Tetragonal ZrPtCu2 from first principles

ZrPtCu2 was modelled from HfPtPd2 (P4/mmm) by replacing Pd by Cu, then replacing Hf by Zr.

The geometry is from r2SCAN (our DFT code, 500 eV cutoff) under symmetry constraints. Values from the hybrid HSE06 (our DFT code) and PBEsol (our DFT code) follow a separate relaxation.

Computing times, on virtual CPUs of a shared AMD EPYC server
Method | k-points | One run
r2SCAN (our DFT code) | 10×10×9 | 34 s on 1 CPU
r2SCAN (GPAW) | 10×10×9 | not given
PBEsol (our DFT code) | 10×10×9 | 18 s on 1 CPU
OFR2 (VASP) | 10×10×9 | not given
SCAN (GPAW) | 10×10×9 | not given
HSE06 (our DFT code) | 8×8×7 | 28 s on 4 CPUs
One run is the wall time to compute the 4-atom cell from scratch, at fixed geometry with those k-points, plus any analysis of its bands, orbitals and charges, which differs between methods.

A machine-learned potential finds that this structure, once disturbed, distorts and gains at least 240 meV per atom. The Fermi velocity is from interpolated bands, which at times puts it 10 to 20% too low. HSE06 tends to make a metal's bands too wide and its moments too large, so a GGA is often nearer to measurement. The density of states is a broadened average over interpolated bands, and can be 20% or more from the value at the Fermi level itself.

data_ZrPtCu2
_symmetry_space_group_name_H-M 'P4/mmm'
_symmetry_Int_Tables_number 123
_cell_length_a 3.854
_cell_length_b 3.854
_cell_length_c 4.126
_cell_angle_alpha 90
_cell_angle_beta 90
_cell_angle_gamma 90
loop_
_atom_site_label
_atom_site_fract_x
_atom_site_fract_y
_atom_site_fract_z
Cu1 0 0.5 0.5
Zr1 0 0 0
Pt1 0.5 0.5 0

Property | r2SCAN | HSE06 | PBEsol
Formation energy (eV/atom) | −0.316 | −0.328 | −0.290
Volume per atom (Å³) | 15.32 | 15.57 | 14.99
Bulk modulus (GPa) | n/a | n/a | 165
Density of states at E_F (states/eV per atom) | 1.03 | 0.80 | 1.09
Highest phonon at Γ (cm⁻¹) | 206 | 198 | 210
Mean Fermi velocity (10⁵ m/s) | 2.9 | 3.5 | 2.7

It has no band gap in r2SCAN. It has none in HSE06 either. With 13×13×13 k-points in place of 10×10×9, r2SCAN gives a mean Fermi velocity of 3.2 × 10⁵ m/s. BLYP in the program VASP disagrees on the volume per atom, giving 16.67 Å³.

At 0 K, r2SCAN finds no imaginary vibration at the zone centre, though the machine-learned potential SevenNet-l3i5 finds it unstable, with imaginary vibration in a supercell of 32 atoms (down to 71i cm⁻¹).